Crystal record: CdMn3O7 (R-3)

The starting structure is that of ZnMn3O7 (R-3), with Zn replaced by Cd.

VASP relaxed the atoms and the lattice in PBE+U, with PBE PAW potentials (O, Mn_pv, Cd), a 520 eV cutoff, Gaussian smearing of 0.05 eV, U = 3.9 eV on Mn d and 4×4×4 k-points along the computed cell's own vectors. r2SCAN was run once at that geometry, with no U, from the same starting spins. The spins are collinear and spin–orbit coupling is left out, so no moment has an orbital part. An atom's moment is the part within a sphere round it, so the atoms' moments needn't add up to the cell's. In a test, such moments on V to Ni lay typically 0.2 to 0.4 μB from measured ordered moments. In a test, a search of spin orders like the one below ended with antiparallel spins for three in four known antiferromagnets, and with parallel ones for seven in eight ferromagnets.

Computing times, on virtual CPUs of a shared Intel Xeon server
Method | k-points | Work | Runs | Total CPU time
PBE+U (VASP) | 4×4×4 | 1 cell of 22 atoms, relaxed | 4 | 90 min
r2SCAN (VASP) | 4×4×4 | 1 cell of 22 atoms, fixed geometry | 1 | 34 min
A total includes any relaxation, mostly from another method's geometry, and further runs for band edges, spin states, other properties or references, whose cells and meshes can differ.

The PBE+U formation energy is against the pure elements, each relaxed by the same method but with no U on Mn. It includes the fitted corrections of Wang et al. (2021) that the Materials Project uses: −0.687 eV for each O and −1.668 eV for each Mn. In a test on known compounds, such values lay typically 0.05 eV per atom from measured enthalpies, and over 0.18 in one case of ten. It doesn't show whether the crystal is stable against other compounds.

The crystal is trigonal (R-3). Its 22-atom cell in JSON:
{"lattice_angstrom": [[3.8595, 2.2283, 5.3363], [-3.8595, 2.2283, 5.3363], [0.0, -4.4566, 5.3363]], "species": ["O", "O", "O", "O", "O", "O", "O", "O", "O", "O", "O", "O", "O", "O", "Mn", "Mn", "Mn", "Mn", "Mn", "Mn", "Cd", "Cd"], "fractional": [[0.5611, 0.8449, 0.41], [0.41, 0.5611, 0.8449], [0.8449, 0.41, 0.5611], [0.4389, 0.1551, 0.59], [0.59, 0.4389, 0.1551], [0.1551, 0.59, 0.4389], [0.1446, 0.9914, 0.6655], [0.6655, 0.1446, 0.9914], [0.9914, 0.6655, 0.1446], [0.8554, 0.0086, 0.3345], [0.3345, 0.8554, 0.0086], [0.0086, 0.3345, 0.8554], [0.274, 0.274, 0.274], [0.726, 0.726, 0.726], [0.5793, 0.1404, 0.2868], [0.2868, 0.5793, 0.1404], [0.1404, 0.2868, 0.5793], [0.4207, 0.8596, 0.7132], [0.7132, 0.4207, 0.8596], [0.8596, 0.7132, 0.4207], [0.8625, 0.8625, 0.8625], [0.1375, 0.1375, 0.1375]]}

Spin moments in μB, in the same order of atoms:
PBE+U: −0.11 −0.11 −0.11 −0.11 −0.11 −0.11 −0.06 −0.06 −0.06 −0.06 −0.06 −0.06 −0.09 −0.09 3.17 3.17 3.17 3.17 3.17 3.17 0.01 0.01
r2SCAN: −0.02 −0.02 −0.02 −0.02 −0.02 −0.02 0.02 0.02 0.02 0.02 0.02 0.02 −0.03 −0.03 2.94 2.94 2.94 2.94 2.94 2.94 0.02 0.02

Property | Method and value
Net spin moment of the 22-atom cell | PBE+U gives 18.00 μB, r2SCAN gives 17.99 μB
Formation energy | PBE+U gives −1.762 eV/atom
Volume | PBE+U gives 12.52 Å³ per atom

In PBE+U the state given has parallel spins, and a gap at the computed k-points. Its spins started with sizes of 5 μB on Mn. The crystal was first relaxed from a start with parallel spins, and two other patterns of signs were then tried at that geometry. The first state is the one given. The nearest other had antiparallel spins that cancel, and lay 26 meV per atom of Mn above it. An order that wasn't tried may lie lower. The relaxation kept the symmetry of the atoms and their starting spins. Any distortions of under 0.02 Å were then averaged out.